Relaxed structures: SnO

Hydrostatic pressure was applied to SnO. The atoms and the lattice relaxed at each pressure.

SnO (Pmn21), at 1 GPa, relaxed in rVV10:
{"group": "Pmn2_1", "cell": {"a": 3.399, "b": 5.811, "c": 3.805}, "sites": [["O", "2a", 0, 0.8794, 0.7144], ["Sn", "2a", 0, 0.2335, 0.5356]]}

SnO (Pmn21), at 2 GPa, relaxed in rVV10:
{"group": "Pmn2_1", "cell": {"a": 3.389, "b": 5.754, "c": 3.723}, "sites": [["O", "2a", 0, 0.8763, 0.7089], ["Sn", "2a", 0, 0.2369, 0.5411]]}

SnO (Pmn21), at 3 GPa, relaxed in rVV10:
{"group": "Pmn2_1", "cell": {"a": 3.378, "b": 5.708, "c": 3.661}, "sites": [["O", "2a", 0, 0.8741, 0.7043], ["Sn", "2a", 0, 0.2397, 0.5457]]}
